Relaxed structures: AgVO3

Films of AgVO3 with (001) faces were cut to different thicknesses. Each has the bulk's composition, and bare surfaces. The in-plane lattice was held at the bulk's, and all atoms relaxed.

AgVO3 (C2/c), relaxed in r2SCAN:
{"group": "C2/c", "cell": {"a": 10.735, "b": 9.963, "c": 5.773, "beta": 110.83}, "sites": [["Ag", "4e", 0, 0.0876, 0.25], ["Ag", "4e", 0, 0.2406, 0.75], ["O", "8f", 0.1305, 0.2626, 0.1414], ["O", "8f", 0.1313, 0.4673, 0.4802], ["O", "8f", 0.1495, 0.0815, 0.6568], ["V", "8f", 0.1848, 0.4167, 0.2342]]}

AgVO3 (C2/c), relaxed in PBEsol:
{"group": "C2/c", "cell": {"a": 10.92, "b": 9.897, "c": 5.763, "beta": 113.2}, "sites": [["Ag", "4e", 0, 0.0814, 0.25], ["Ag", "4e", 0, 0.2254, 0.75], ["O", "8f", 0.1259, 0.2598, 0.1388], ["O", "8f", 0.1293, 0.4671, 0.4794], ["O", "8f", 0.1532, 0.0833, 0.642], ["V", "8f", 0.1804, 0.4156, 0.2355]]}

The (001) surface of AgVO3 (C2/c), 5.3 Å film, relaxed in r2SCAN:
20
Lattice="7.3239 0.0936 0 -0.62 7.2982 0 0 0 18.0792" pbc="T T F"
O 1.471 6.674 6.513
O 3.37 4.49 6.852
O 5.479 2.557 7.558
V 2.298 5.716 7.585
Ag 5.973 0.354 7.801
Ag 1.49 0.967 7.817
O 5.766 5.367 7.825
V 4.78 4.043 7.906
O 3.257 6.729 8.537
O 1.117 4.908 8.6
O 1.795 2.161 9.542
O 3.935 3.982 9.479
V 0.272 4.848 10.173
Ag 4.182 0.625 10.262
Ag 7.023 1.332 10.278
O 6.61 3.617 10.255
V 2.754 3.174 10.495
O -0.427 6.333 10.521
O 1.682 4.4 11.228
O 3.581 2.216 11.567

The (001) surface of AgVO3 (C2/c), 5.3 Å film, relaxed in PBEsol:
20
Lattice="7.3676 -0.0023 0 -0.7197 7.3324 0 0 0 18.0792" pbc="T T F"
O 1.388 6.694 6.578
O 3.304 4.518 6.838
O 5.426 2.569 7.516
V 2.249 5.718 7.62
Ag 5.972 0.39 7.805
O 5.701 5.392 7.813
Ag 1.482 0.846 7.909
V 4.725 4.055 7.874
O 1.073 4.898 8.628
O 3.24 6.713 8.571
O 1.726 2.143 9.508
O 3.893 3.958 9.452
Ag 4.204 0.677 10.171
V 0.241 4.8 10.205
Ag 7.082 1.131 10.274
O 6.633 3.461 10.266
V 2.717 3.137 10.459
O -0.46 6.286 10.563
O 1.662 4.338 11.241
O 3.578 2.161 11.501

The (001) surface of AgVO3 (C2/c), 7.9 Å film, relaxed in r2SCAN:
30
Lattice="7.3239 0.0936 0 -0.62 7.2982 0 0 0 20.7286" pbc="T T F"
O 1.06 6.769 6.503
O 2.959 4.52 6.82
O 5.193 2.65 7.486
V 1.987 5.85 7.519
O 5.519 5.382 7.577
V 4.484 4.135 7.741
Ag 5.843 0.527 7.897
Ag 1.358 1.105 7.914
O 3.054 6.897 8.261
O 0.931 5.217 8.828
O 3.863 4.146 9.456
O 1.818 2.16 9.716
O 6.206 6.932 9.991
V 0.064 5.678 10.275
Ag 6.839 2.048 10.364
Ag 3.745 6.62 10.364
V 3.167 2.864 10.453
O 4.437 1.801 10.738
O 6.819 4.361 11.012
O 1.272 6.496 11.273
O 2.624 3.682 11.9
O 4.089 5.958 12.467
Ag 5.421 0.909 12.832
Ag 5.814 3.8 12.815
V 1.201 7.113 12.988
O 0.273 0.376 13.242
O 2.961 0.966 13.152
V 3.151 4.795 13.209
O 1.732 5.632 13.908
O 4.156 3.962 14.225

The (001) surface of AgVO3 (C2/c), 7.9 Å film, relaxed in PBEsol:
30
Lattice="7.3676 -0.0023 0 -0.7197 7.3324 0 0 0 20.7286" pbc="T T F"
O 1.187 6.754 6.564
O 2.953 4.415 6.829
O 4.883 2.264 7.486
O 5.68 4.839 7.485
V 2.082 5.775 7.559
V 4.439 3.865 7.736
Ag 1.536 0.968 7.966
O 3.228 6.739 8.306
Ag 5.981 0.787 8.373
O 1.002 5.165 8.873
O 3.961 4.024 9.501
O 1.898 2.112 9.692
O 6.185 6.805 9.704
V 0.009 5.721 10.19
Ag -0.218 2.295 10.364
Ag 3.645 6.553 10.364
V 3.17 2.854 10.538
O 4.367 1.774 11.025
O 6.762 4.381 11.037
O 1.097 6.622 11.228
O 2.52 3.788 11.856
Ag 5.766 0.983 12.356
O 3.87 6.156 12.422
Ag 5.659 3.909 12.763
V 0.892 7.082 12.992
O 7.342 0.034 13.243
O 2.46 1.08 13.244
V 3.022 4.923 13.169
O 1.584 5.657 13.899
O 4.084 4.127 14.165

The (001) surface of AgVO3 (C2/c), 10.6 Å film, relaxed in r2SCAN:
40
Lattice="7.3239 0.0936 0 -0.62 7.2982 0 0 0 23.3779" pbc="T T F"
O 0.976 7.016 6.551
O 2.814 4.732 6.803
O 4.968 2.763 7.403
O 5.401 5.459 7.584
V 1.877 6.052 7.553
V 4.316 4.261 7.72
Ag 5.67 0.723 7.904
Ag 1.183 1.302 7.954
O 2.951 7.036 8.367
O 0.809 5.377 8.824
O 3.689 4.228 9.44
O 1.529 2.377 9.756
O 5.989 7.086 9.869
V -0.189 5.808 10.193
Ag 6.489 2.179 10.348
V 2.926 3.004 10.451
Ag 3.585 6.672 10.506
O 4.073 1.833 10.759
O 6.48 4.51 10.835
O 0.912 6.561 11.407
O 2.487 3.827 11.971
O 4.243 5.972 12.543
O -0.053 1.257 12.619
V 1.094 0.087 12.927
Ag -0.185 3.716 12.872
Ag 4.855 1.004 13.03
V 3.589 4.581 13.184
O 4.735 3.395 13.509
O 2.491 0.713 13.622
O -0.289 6.161 13.938
O 2.591 5.011 14.554
O 0.449 3.353 15.011
Ag 2.837 1.788 15.424
Ag 5.674 2.46 15.473
V 6.408 6.221 15.658
V 1.523 4.336 15.825
O 5.323 5.023 15.794
O 6.376 0.421 15.975
O 0.585 5.656 16.575
O 2.424 3.372 16.826

The (001) surface of AgVO3 (C2/c), 10.6 Å film, relaxed in PBEsol:
40
Lattice="7.3676 -0.0023 0 -0.7197 7.3324 0 0 0 23.3779" pbc="T T F"
O 1.16 7.094 6.658
O 2.882 4.749 6.803
O 4.673 2.462 7.381
V 2.002 6.043 7.631
V 4.275 4.049 7.742
O 5.567 4.993 7.659
Ag 1.339 1.198 8.087
Ag 5.779 0.948 8.233
O 3.104 6.921 8.534
O 0.86 5.336 8.828
O 3.656 4.109 9.468
O 6.026 7.022 9.645
O 1.493 2.291 9.855
V -0.222 5.838 10.092
V 2.909 2.924 10.524
Ag 3.72 6.47 10.549
Ag 6.565 2.188 10.551
O 4.084 1.773 10.82
O 6.436 4.496 10.812
O 0.794 6.613 11.344
O 2.491 3.767 12.034
O -0.08 1.275 12.558
O 4.215 5.883 12.566
Ag 4.806 0.858 12.827
Ag 6.932 3.908 12.829
V 1.095 0.124 12.854
V 3.506 4.543 13.286
O 2.511 0.758 13.523
O 4.626 3.356 13.733
O -0.371 6.272 13.91
O 2.424 5.044 14.55
O 0.18 3.459 14.844
Ag 5.593 2.098 15.145
Ag 2.665 1.851 15.291
V 6.377 6.329 15.636
V 1.282 4.337 15.747
O 5.085 5.385 15.719
O 6.698 0.584 15.997
O 0.402 5.632 16.575
O 2.124 3.287 16.72
